Crystal record: NbVSe4 (P-6m2)

This crystal was modelled from WVS4 (P-6m2; itself made from WS2 by substitution) by replacing W by Nb, then replacing S by Se.

The geometry is from PBE+D3(BJ) (GPAW, 800 eV cutoff) under symmetry constraints. Values from LDA (VASP) follow a separate relaxation.

Computing times, on virtual CPUs of a shared server
Method | k-points | One run
PBE+D3(BJ) (GPAW) | 13×13×3 | 2.2 min on 8 CPUs
LDA (VASP) | 13×13×3 | not given
TPSS (VASP) | 13×13×3 | not given
One run is the wall time to compute the 6-atom cell from scratch, at fixed geometry with those k-points, plus any analysis of its bands, orbitals and charges, which differs between methods.

The density of states is a broadened average over interpolated bands, and can be 20% or more from the value at the Fermi level itself. The spins were started parallel, and another order may lie lower.

The crystal is hexagonal, P-6m2 (No. 187), with a = 3.365 Å, c = 12.389 Å. Its sites are Se 2i (2/3, 1/3, 0.3729), 2g (0, 0, 0.1371); V 1b (0, 0, 1/2); Nb 1e (2/3, 1/3, 0).

Formation energy (eV/atom): PBE+D3(BJ) gives −0.767, LDA gives −0.782
Spin moment per atom (μB): PBE+D3(BJ) gives 0.17, LDA gives 0.13
Volume per atom (Å³): PBE+D3(BJ) gives 20.25, LDA gives 19.82
Density of states at E_F (states/eV per atom): PBE+D3(BJ) gives 0.58, LDA gives 0.78

It has no band gap in PBE+D3(BJ), and the states at the Fermi level are mainly Nb d, V d and Se p.